ZrCu4Al (F-43m)

ZrCu4Al was modelled from ScCu4Al (F-43m) by replacing Sc by Zr.

The geometry is from r2SCAN (our DFT code, 500 eV cutoff) under symmetry constraints. Values from PBEsol (our DFT code) and the machine-learned potential PET-MAD-S 1.6 follow a separate relaxation.

Computing times, on virtual CPUs of a shared Intel Xeon server
Method | k-points | One run
r2SCAN (our DFT code) | 9×9×9 | 62 s on 1 CPU
PBEsol (our DFT code) | 9×9×9 | 48 s on 1 CPU
MS2 (GPAW) | 9×9×9 | not given
MS-B86bl (VASP) | 9×9×9 | not given
HSE06 (our DFT code) | 7×7×7 | 85 s on 4 CPUs
HSEsol (our DFT code) | 7×7×7 | 87 s on 4 CPUs
PET-MAD-S 1.6 | n/a | under 1 s on 1 CPU
One run is the wall time to compute the 6-atom cell from scratch, at fixed geometry with those k-points, plus any analysis of its bands, orbitals and charges, which differs between methods.

The plasma energy is the unscreened one, from the bands' slopes on the Fermi surface, which was sampled on a fine grid of its own, and not on the k-mesh. It is not the plasmon's energy, which is shifted by transitions between bands. Among metals that have been measured, Drude fits to optical data mostly come within 10% of such values for simple and noble metals. They are up to about 40% lower for transition metals and their compounds, and lower still for strongly correlated ones. The resistivity is only the part that phonons cause in a perfect, ordered crystal, by the Boltzmann equation with harmonic phonons and no thermal expansion. In tests, half of 74 compounds measured 1.1 to 2 times r2SCAN's value, or 1.2 to 2.1 times PBEsol's, in part from their defects. A quarter measured more, carbides often several times as much, and a few about a third less than was computed.

The crystal is cubic, F-43m (No. 216), with a = 6.913 Å. Its sites are Al 4c (1/4, 1/4, 1/4); Zr 4a (0, 0, 0); Cu 16e (0.125, 0.125, 0.625).

At 0 K, r2SCAN finds no imaginary vibration in a supercell of 162 atoms.

Formation energy (eV/atom): r2SCAN gives −0.208, PBEsol gives −0.208, PET-MAD-S 1.6 gives −0.224
Volume per atom (Å³): r2SCAN gives 13.77, PBEsol gives 13.58, PET-MAD-S 1.6 gives 13.82
Resistivity from phonons at 300 K (mean over directions), in μΩ cm: r2SCAN gives 35.9, PBEsol gives 36.5
Drude plasma energy (mean over directions), in eV: r2SCAN gives 3.95, PBEsol gives 3.83

It has no band gap in r2SCAN. It has none in HSE06 or HSEsol either.